Relaxed structures: TiTa5

In TiTa5, a fraction x of the Ti atoms was replaced by Zr. Every composition used one cell of 12 atoms with 2 of these sites, and the atoms and the lattice relaxed.

TiTa5 (P2/m), relaxed in PBEsol:
{"group": "P2/m", "cell": {"a": 4.612, "b": 3.273, "c": 7.309, "beta": 108.35}, "sites": [["Ta", "1e", 0.5, 0.5, 0], ["Ta", "2m", 0.3354, 0, 0.671], ["Ta", "2n", 0.168, 0.5, 0.3354], ["Ti", "1a", 0, 0, 0]]}

TiTa5 (P2/m), relaxed in r2SCAN:
{"group": "P2/m", "cell": {"a": 4.639, "b": 3.306, "c": 7.359, "beta": 108.28}, "sites": [["Ta", "1e", 0.5, 0.5, 0], ["Ta", "2m", 0.336, 0, 0.6723], ["Ta", "2n", 0.1689, 0.5, 0.337], ["Ti", "1a", 0, 0, 0]]}

TiTa5 (P2/m), relaxed in HSE06:
{"group": "P2/m", "cell": {"a": 4.628, "b": 3.324, "c": 7.364, "beta": 108.27}, "sites": [["Ta", "1e", 0.5, 0.5, 0], ["Ta", "2m", 0.3377, 0, 0.6753], ["Ta", "2n", 0.1696, 0.5, 0.339], ["Ti", "1a", 0, 0, 0]]}

ZrTiTa10 (C2/m), relaxed in r2SCAN:
{"group": "C2/m", "cell": {"a": 9.39, "b": 6.635, "c": 7.427, "beta": 108.26}, "sites": [["Ta", "4e", 0.25, 0.25, 0], ["Ta", "4i", 0.1668, 0.5, 0.6709], ["Ta", "4i", 0.1684, 0, 0.6702], ["Ta", "8j", 0.086, 0.253, 0.3435], ["Ti", "2b", 0, 0.5, 0], ["Zr", "2a", 0, 0, 0]]}

ZrTiTa10 (C2/m), relaxed in HSE06:
{"group": "C2/m", "cell": {"a": 9.41, "b": 6.654, "c": 7.426, "beta": 108.41}, "sites": [["Ta", "4e", 0.25, 0.25, 0], ["Ta", "4i", 0.1671, 0.5, 0.6725], ["Ta", "4i", 0.1692, 0, 0.6723], ["Ta", "8j", 0.0866, 0.2536, 0.3464], ["Ti", "2b", 0, 0.5, 0], ["Zr", "2a", 0, 0, 0]]}

ZrTa5 (P2/m), relaxed in PBEsol:
{"group": "P2/m", "cell": {"a": 4.707, "b": 3.301, "c": 7.444, "beta": 108.4}, "sites": [["Ta", "1e", 0.5, 0.5, 0], ["Ta", "2m", 0.3342, 0, 0.6683], ["Ta", "2n", 0.1739, 0.5, 0.3475], ["Zr", "1a", 0, 0, 0]]}
